Relaxed structures: Sn2Sb2Se5

Biaxial strain was applied to Sn2Sb2Se5 in the (001) plane. Positive strain is tensile. Indices refer to the conventional cell of the ordered crystal (Cm). The atoms and the rest of the lattice relaxed, so that the only stress is the imposed one.

Sn2Sb2Se5 (Cm), relaxed in PBEsol (VASP):
{"group": "Cm", "cell": {"a": 12.999, "b": 5.81, "c": 9.2, "beta": 134.75}, "sites": [["Sb", "2a", 0.0965, 0, 0.4073], ["Sb", "2a", 0.3885, 0.5, 0.5832], ["Se", "2a", 0.108, 0.5, 0.411], ["Se", "2a", 0.1952, 0, 0.7857], ["Se", "2a", 0.3062, 0.5, 0.2154], ["Se", "2a", 0.3903, 0, 0.5897], ["Se", "2a", 0.4981, 0.5, 0.9985], ["Sn", "2a", 0.0034, 0.5, 0.9909], ["Sn", "2a", 0.2139, 0.5, 0.8181]]}

Sn2Sb2Se5 (Cm), +0.8% biaxial strain in the (001) plane, relaxed in PBEsol (VASP):
{"group": "Cm", "cell": {"a": 13.002, "b": 5.857, "c": 9.217, "beta": 134.7}, "sites": [["Sb", "2a", 0.1888, 0.5, 0.786], ["Sb", "2a", 0.306, 0, 0.1946], ["Se", "2a", 0.0901, 0.5, 0.3957], ["Se", "2a", 0.1979, 0, 0.807], ["Se", "2a", 0.2998, 0.5, 0.1882], ["Se", "2a", 0.409, 0, 0.6049], ["Se", "2a", 0.498, 0.5, 0.9954], ["Sn", "2a", 0.013, 0.5, 0.0166], ["Sn", "2a", 0.3975, 0.5, 0.6115]]}

Sn2Sb2Se5 (Cm), +1.6% biaxial strain in the (001) plane, relaxed in PBEsol (VASP):
{"group": "Cm", "cell": {"a": 12.941, "b": 5.904, "c": 9.205, "beta": 134.16}, "sites": [["Sb", "2a", 0.1929, 0.5, 0.8039], ["Sb", "2a", 0.3113, 0, 0.213], ["Se", "2a", 0.0037, 0, 0.0069], ["Se", "2a", 0.0914, 0.5, 0.3949], ["Se", "2a", 0.2013, 0, 0.8149], ["Se", "2a", 0.3013, 0.5, 0.1911], ["Se", "2a", 0.4107, 0, 0.6062], ["Sn", "2a", 0.1006, 0, 0.3862], ["Sn", "2a", 0.4867, 0, 0.9828]]}

Sn2Sb2Se5 (Cm), +2.4% biaxial strain in the (001) plane, relaxed in PBEsol (VASP):
{"group": "Cm", "cell": {"a": 12.89, "b": 5.95, "c": 9.194, "beta": 133.63}, "sites": [["Sb", "2a", 0.1892, 0.5, 0.7886], ["Sb", "2a", 0.3089, 0, 0.1985], ["Se", "2a", 0.0882, 0.5, 0.391], ["Se", "2a", 0.1993, 0, 0.8109], ["Se", "2a", 0.2972, 0.5, 0.1816], ["Se", "2a", 0.4084, 0, 0.6053], ["Se", "2a", 0.4941, 0.5, 0.9909], ["Sn", "2a", 0.0132, 0.5, 0.0168], ["Sn", "2a", 0.4016, 0.5, 0.6163]]}

Sn2Sb2Se5 (Cm), +2.4% biaxial strain in the (001) plane, other dimensions held, relaxed in PBEsol (VASP):
{"group": "Cm", "cell": {"a": 13.067, "b": 5.95, "c": 9.312, "beta": 134.38}, "sites": [["Sb", "2a", 0.1126, 0, 0.8049], ["Sb", "2a", 0.4003, 0.5, 0.2131], ["Se", "2a", 0.0068, 0, 0.0111], ["Se", "2a", 0.1153, 0.5, 0.8181], ["Se", "2a", 0.1949, 0, 0.6067], ["Se", "2a", 0.3042, 0.5, 0.3937], ["Se", "2a", 0.3862, 0, 0.1871], ["Sn", "2a", 0.284, 0, 0.3839], ["Sn", "2a", 0.4958, 0, 0.9814]]}
